Relaxed structures: AgLi2PS4

Shear strain was applied to AgLi2PS4 between [100] and [001]. The strain is the decrease of the right angle between them, in hundredths of a radian. Indices refer to the conventional cell of the ordered crystal (I-42m). Only the atoms relaxed in the strained cells.

AgLi2PS4 (I-42m), relaxed in HSE06 (our DFT code):
{"group": "I-42m", "cell": {"a": 5.608, "c": 10.189}, "sites": [["Ag", "2a", 0, 0, 0], ["Li", "4d", 0, 0.5, 0.25], ["P", "2b", 0, 0, 0.5], ["S", "8i", 0.2081, 0.2081, 0.6193]]}

AgLi2PS4 (I-42m), relaxed in optB86b-vdW (VASP):
{"group": "I-42m", "cell": {"a": 5.567, "c": 10.205}, "sites": [["Ag", "2a", 0, 0, 0], ["Li", "4d", 0, 0.5, 0.25], ["P", "2b", 0, 0, 0.5], ["S", "8i", 0.2113, 0.2113, 0.6202]]}

AgLi2PS4 (I-42m), +2.25% shear strain between [100] and [001], relaxed in HSE06 (our DFT code):
{"group": "C2", "cell": {"a": 11.52, "b": 5.609, "c": 5.609, "beta": 117.84}, "sites": [["Ag", "2a", 0, 0.9967, 0], ["Li", "4c", 0.2499, 0.9969, 0.7522], ["P", "2b", 0, 0.5011, 0.5], ["S", "4c", 0.1184, 0.294, 0.8245], ["S", "4c", 0.1202, 0.7102, 0.4101]]}

AgLi2PS4 (I-42m), +2.25% shear strain between [100] and [001], relaxed in PBEsol (our DFT code):
{"group": "C2", "cell": {"a": 11.58, "b": 5.476, "c": 5.476, "beta": 116.92}, "sites": [["Ag", "2a", 0, 0.9998, 0], ["Li", "4c", 0.2499, 0.9947, 0.7519], ["P", "2b", 0, 0.5018, 0.5], ["S", "4c", 0.1183, 0.2886, 0.8285], ["S", "4c", 0.1191, 0.7159, 0.4018]]}

AgLi2PS4 (I-42m), +2.25% shear strain between [100] and [001], relaxed in r2SCAN (our DFT code):
{"group": "C2", "cell": {"a": 11.501, "b": 5.592, "c": 5.593, "beta": 117.8}, "sites": [["Ag", "2a", 0, 0.9968, 0], ["Li", "4c", 0.2499, 0.9966, 0.7524], ["P", "2b", 0, 0.5013, 0.5], ["S", "4c", 0.1184, 0.2927, 0.8259], ["S", "4c", 0.1203, 0.7117, 0.4087]]}

AgLi2PS4 (I-42m), +2.25% shear strain between [100] and [001], relaxed in optB86b-vdW (VASP):
{"group": "C2", "cell": {"a": 11.506, "b": 5.57, "c": 5.57, "beta": 117.65}, "sites": [["Ag", "2a", 0, 0.9972, 0], ["Li", "4c", 0.2499, 0.9961, 0.7526], ["P", "2b", 0, 0.5015, 0.5], ["S", "4c", 0.1194, 0.2911, 0.8284], ["S", "4c", 0.1212, 0.7135, 0.4076]]}

AgLi2PS4 (I-42m), +4.5% shear strain between [100] and [001], relaxed in HSE06 (our DFT code):
{"group": "C2", "cell": {"a": 11.41, "b": 5.609, "c": 5.61, "beta": 116.84}, "sites": [["Ag", "2a", 0, 0.9934, 0], ["Li", "4c", 0.2497, 0.9938, 0.7542], ["P", "2b", 0, 0.5022, 0.5], ["S", "4c", 0.1175, 0.2962, 0.8218], ["S", "4c", 0.1212, 0.7122, 0.4089]]}

AgLi2PS4 (I-42m), +4.5% shear strain between [100] and [001], relaxed in PBEsol (our DFT code):
{"group": "C2", "cell": {"a": 11.472, "b": 5.476, "c": 5.477, "beta": 115.91}, "sites": [["Ag", "2a", 0, 0.9994, 0], ["Li", "4c", 0.2497, 0.9894, 0.7536], ["P", "2b", 0, 0.5035, 0.5], ["S", "4c", 0.118, 0.2911, 0.8248], ["S", "4c", 0.1196, 0.7181, 0.3988]]}

AgLi2PS4 (I-42m), +4.5% shear strain between [100] and [001], relaxed in r2SCAN (our DFT code):
{"group": "C2", "cell": {"a": 11.392, "b": 5.592, "c": 5.594, "beta": 116.8}, "sites": [["Ag", "2a", 0, 0.9936, 0], ["Li", "4c", 0.2497, 0.9933, 0.7547], ["P", "2b", 0, 0.5026, 0.5], ["S", "4c", 0.1175, 0.2949, 0.823], ["S", "4c", 0.1213, 0.7138, 0.4074]]}

AgLi2PS4 (I-42m), +4.5% shear strain between [100] and [001], relaxed in optB86b-vdW (VASP):
{"group": "C2", "cell": {"a": 11.397, "b": 5.57, "c": 5.571, "beta": 116.65}, "sites": [["Ag", "2a", 0, 0.9946, 0], ["Li", "4c", 0.2497, 0.9921, 0.7551], ["P", "2b", 0, 0.503, 0.5], ["S", "4c", 0.1186, 0.2934, 0.8253], ["S", "4c", 0.1221, 0.7157, 0.4059]]}

AgLi2PS4 (I-42m), +6.75% shear strain between [100] and [001], relaxed in HSE06 (our DFT code):
{"group": "C2", "cell": {"a": 11.3, "b": 5.609, "c": 5.612, "beta": 115.83}, "sites": [["Ag", "2a", 0, 0.9903, 0], ["Li", "4c", 0.2494, 0.9907, 0.7559], ["P", "2b", 0, 0.5034, 0.5], ["S", "4c", 0.1166, 0.2983, 0.819], ["S", "4c", 0.1221, 0.7142, 0.4074]]}

AgLi2PS4 (I-42m), +6.75% shear strain between [100] and [001], relaxed in PBEsol (our DFT code):
{"group": "C2", "cell": {"a": 11.364, "b": 5.476, "c": 5.479, "beta": 114.88}, "sites": [["Ag", "2a", 0, 0.9988, 0], ["Li", "4c", 0.2492, 0.9843, 0.7552], ["P", "2b", 0, 0.5052, 0.5], ["S", "4c", 0.1177, 0.2935, 0.8213], ["S", "4c", 0.1202, 0.7201, 0.3958]]}

AgLi2PS4 (I-42m), +6.75% shear strain between [100] and [001], relaxed in r2SCAN (our DFT code):
{"group": "C2", "cell": {"a": 11.282, "b": 5.592, "c": 5.595, "beta": 115.79}, "sites": [["Ag", "2a", 0, 0.9899, 0], ["Li", "4c", 0.2494, 0.9903, 0.7569], ["P", "2b", 0, 0.5037, 0.5], ["S", "4c", 0.1165, 0.2971, 0.8205], ["S", "4c", 0.1223, 0.7158, 0.4064]]}

AgLi2PS4 (I-42m), +6.75% shear strain between [100] and [001], relaxed in optB86b-vdW (VASP):
{"group": "C2", "cell": {"a": 11.288, "b": 5.57, "c": 5.573, "beta": 115.64}, "sites": [["Ag", "2a", 0, 0.9916, 0], ["Li", "4c", 0.2493, 0.9883, 0.7574], ["P", "2b", 0, 0.5045, 0.5], ["S", "4c", 0.1177, 0.2958, 0.8225], ["S", "4c", 0.1231, 0.7179, 0.4043]]}
